Relaxed structures: VMoN2

Films of VMoN2 with (10-10) faces were cut to different thicknesses. Each has the bulk's composition, and bare surfaces. The in-plane lattice was held at the bulk's, and all atoms relaxed.

VMoN2 (P-3m1), relaxed in r2SCAN (VASP):
{"group": "P-3m1", "cell": {"a": 2.805, "c": 5.468}, "sites": [["Mo", "1a", 0, 0, 0], ["N", "2d", "1/3", "2/3", 0.7332], ["V", "1b", 0, 0, 0.5]]}

VMoN2 (P-3m1), relaxed in LDA (CP2K):
{"group": "P-3m1", "cell": {"a": 2.767, "c": 5.415}, "sites": [["Mo", "1a", 0, 0, 0], ["N", "2d", "1/3", "2/3", 0.7337], ["V", "1b", 0, 0, 0.5]]}

The (10-10) surface of VMoN2 (P-3m1), 4.8 Å film, relaxed in r2SCAN (VASP):
8
Lattice="2.805 0 0 0 5.4684 0 0 0 17.016" pbc="T T F"
N 0 4.053 6.662
V 1.402 2.867 7.368
Mo 1.402 5.426 7.4
N 0 1.478 7.924
N 1.402 3.99 9.092
Mo 0 0.042 9.616
V 0 2.602 9.648
N 1.402 1.416 10.354

The (10-10) surface of VMoN2 (P-3m1), 4.8 Å film, relaxed in LDA (CP2K):
8
Lattice="2.7674 0 0 0 5.4151 0 0 0 17.016" pbc="T T F"
N 0 3.997 6.688
V 1.384 2.812 7.388
Mo 1.384 5.364 7.39
N 0 1.453 7.969
N 1.384 3.962 9.047
Mo 0 0.051 9.626
V 0 2.604 9.628
N 1.384 1.418 10.328

The (10-10) surface of VMoN2 (P-3m1), 7.2 Å film, relaxed in r2SCAN (VASP):
12
Lattice="2.805 0 0 0 5.4684 0 0 0 19.4257" pbc="T T F"
N 0 4.013 6.66
V 1.402 2.833 7.369
Mo 1.402 5.409 7.367
N 0 1.457 7.96
N 1.402 4.005 8.94
Mo 0 0 9.713
V 0 2.734 9.713
N 1.402 1.463 10.485
N 0 4.012 11.466
Mo 1.402 0.06 12.059
V 1.402 2.636 12.056
N 0 1.455 12.766

The (10-10) surface of VMoN2 (P-3m1), 7.2 Å film, relaxed in LDA (CP2K):
12
Lattice="2.7674 0 0 0 5.4151 0 0 0 19.4257" pbc="T T F"
N 0 3.957 6.707
V 1.384 2.777 7.418
Mo 1.384 5.347 7.37
N 0 1.432 8.017
N 1.384 3.972 8.947
Mo 0 0 9.713
V 0 2.708 9.713
N 1.384 1.443 10.479
N 0 3.983 11.409
V 1.384 2.638 12.008
Mo 1.384 0.068 12.056
N 0 1.458 12.719

The (10-10) surface of VMoN2 (P-3m1), 9.6 Å film, relaxed in r2SCAN (VASP):
16
Lattice="2.805 0 0 0 5.4684 0 0 0 21.8353" pbc="T T F"
N 0 4.013 6.652
V 1.402 2.84 7.36
Mo 1.402 5.407 7.396
N 0 1.456 7.906
N 1.402 3.983 8.932
Mo 0 0.018 9.653
V 0 2.723 9.724
N 1.402 1.421 10.511
N 0 4.047 11.324
V 1.402 2.745 12.111
Mo 1.402 5.451 12.182
N 0 1.485 12.903
N 1.402 4.012 13.93
Mo 0 0.061 14.439
V 0 2.628 14.476
N 1.402 1.455 15.183

The (10-10) surface of VMoN2 (P-3m1), 9.6 Å film, relaxed in LDA (CP2K):
16
Lattice="2.7674 0 0 0 5.4151 0 0 0 21.8353" pbc="T T F"
N 0 3.958 6.716
V 1.384 2.781 7.432
Mo 1.384 5.341 7.403
N 0 1.432 7.993
N 1.384 3.955 8.955
Mo 0 0.016 9.697
V 0 2.699 9.74
N 1.384 1.419 10.518
N 0 3.996 11.317
V 1.384 2.716 12.095
Mo 1.384 5.399 12.139
N 0 1.46 12.881
N 1.384 3.983 13.842
Mo 0 0.074 14.432
V 0 2.635 14.403
N 1.384 1.458 15.12
